InAlBP3 (Imm2)

The starting structure is that of InGaAlSb3 (Imm2), with Ga replaced by B and Sb replaced by P.

VASP relaxed the cell in r2SCAN, with PBE PAW potentials (B, Al, P, In_d), a 520 eV cutoff, Gaussian smearing of 0.1 eV. That geometry also served for the hybrid HSE06 (VASP). A copy was also relaxed with PBEsol (Quantum ESPRESSO).

Computing times, on virtual CPUs of a shared AMD EPYC server
Method | k-points | One run
r2SCAN (VASP) | 11×11×11 | not given
PBEsol (Quantum ESPRESSO) | 11×11×11 | 2.6 min on 8 CPUs
rSCAN (VASP) | 11×11×11 | not given
DSH (VASP) | 6×6×6 | not given
HSE06 (VASP) | 6×6×6 | not given
RPA@r2SCAN (VASP) | n/a | not given
One run is the wall time to compute the 6-atom cell from scratch, at fixed geometry with those k-points, plus any analysis of its bands, orbitals and charges, which differs between methods. One run of DSH (VASP) leaves out the run for its permittivity. The RPA's time for a cell covers about twenty starts of its program, on the primitive cell and several k-meshes, which count as one run.

The formation energy's elemental references include orthorhombic P. A review of the runs doubts the harmonic-mean electron mass from r2SCAN (VASP), as a threshold in the analysis may have set a very small gap to zero, or decided whether a gap counts as direct.

data_InAlBP3
_symmetry_space_group_name_H-M 'Imm2'
_symmetry_Int_Tables_number 44
_cell_length_a 3.669
_cell_length_b 3.698
_cell_length_c 16.64
_cell_angle_alpha 90
_cell_angle_beta 90
_cell_angle_gamma 90
loop_
_atom_site_label
_atom_site_fract_x
_atom_site_fract_y
_atom_site_fract_z
B1 0 0 0.9959
Al1 0 0 0.3438
P1 0 0.5 0.2602
P2 0.5 0 0.059
P3 0.5 0 0.4315
In1 0 0 0.6595

Al has 4 P at 2.31 to 2.34 Å; In has 4 P at 2.48 to 2.49 Å; B has 4 P at 2.11 to 2.14 Å.

Property | Method and value
Band gap (eV) | r2SCAN gives 0.80, HSE06 gives 1.27, PBEsol gives 0.41
Formation energy (eV/atom) | r2SCAN gives −0.232, PBEsol gives −0.128
Volume per atom (Å³) | r2SCAN gives 18.82, PBEsol gives 18.57
Harmonic-mean electron mass (m_e) | PBEsol gives 0.343
Harmonic-mean hole mass (m_e) | r2SCAN gives 0.28, PBEsol gives 0.23

In r2SCAN the valence edge is mainly P p; the conduction edge is mainly B p.

At 0 K, the machine-learned potential MACE-MPA-0 finds no imaginary vibration in a supercell of 24 atoms. The RPA's numerical error is about 5 meV per atom in a crystal with a clear gap and 15 in one without, or at times three times that, so it doesn't resolve smaller differences. In RPA@r2SCAN (VASP), at the r2SCAN geometry, this crystal's formation energy from the elements is −0.252 eV/atom.